Computed properties of Y4SeS3 (Pm-3m)

This crystal was built from YS (Fm-3m) by replacing 25% of the S by Se in an ordered pattern.

The geometry is from PBEsol (Quantum ESPRESSO, 40 Ry cutoff) under symmetry constraints. Values from the machine-learned potential PET-OMAD-S follow a separate relaxation.

Computing times, on virtual CPUs of a shared server
Method | k-points | One run
PBEsol (Quantum ESPRESSO) | 7×7×7 | 2.7 min on 1 CPU
PET-OMAD-S | n/a | under 1 s on 1 CPU
One run is the wall time to compute the 8-atom cell from scratch, at fixed geometry with those k-points, plus any analysis of its bands, orbitals and charges, which differs between methods.

The formation energy's elemental references include the S8 molecule. The thermal expansion is from quasi-harmonic theory to first order, for the perfect crystal. Against 85 measured crystals, PBEsol's mean coefficient was typically 8% off in insulators and 12% in metals, mostly too low, and one time in ten a quarter off or more. The phonons were computed in supercells, with k-meshes of their own and a smearing of 0.3 eV. The learned potential's expansion is only a rough guide: typically 10% off PBEsol's, and at times a third or more. A metal's electrons add a small part, which the learned potential leaves out. The heat capacity is that of harmonic phonons and any free electrons at the static lattice, with the work of expansion. Against 97 measured crystals, PBEsol's heat capacity was typically 1.5% off, and one time in ten 5% or more.

The crystal is cubic (Pm-3m). Its primitive cell in JSON:
{"lattice_angstrom": [[0.0, -5.5182, 0.0], [-5.5182, 0.0, 0.0], [0.0, 0.0, -5.5182]], "species": ["Se", "S", "S", "S", "Y", "Y", "Y", "Y"], "fractional": [[0.0, 0.0, 0.0], [0.0, 0.5, 0.5], [0.5, 0.0, 0.5], [0.5, 0.5, 0.0], [0.5, 0.5, 0.5], [0.5, 0.0, 0.0], [0.0, 0.5, 0.0], [0.0, 0.0, 0.5]]}

At 0 K, PBEsol finds no imaginary vibration at the zone centre. Its PBEsol energy of mixing from YS and YSe in the Fm-3m structure is +19 meV/atom.

Property | PBEsol | PET-OMAD-S
Formation energy (eV/atom) | −2.066 | −2.067
Volume per atom (Å³) | 21.00 | 21.02
Mean linear thermal expansion coefficient at 300 K (10⁻⁶/K) | 11.8 | 9.8
Heat capacity at constant pressure at 300 K (J/(K·mol of atoms)) | 23.9 | 23.4

It has no band gap in PBEsol, and the states at the Fermi level are mainly Y d.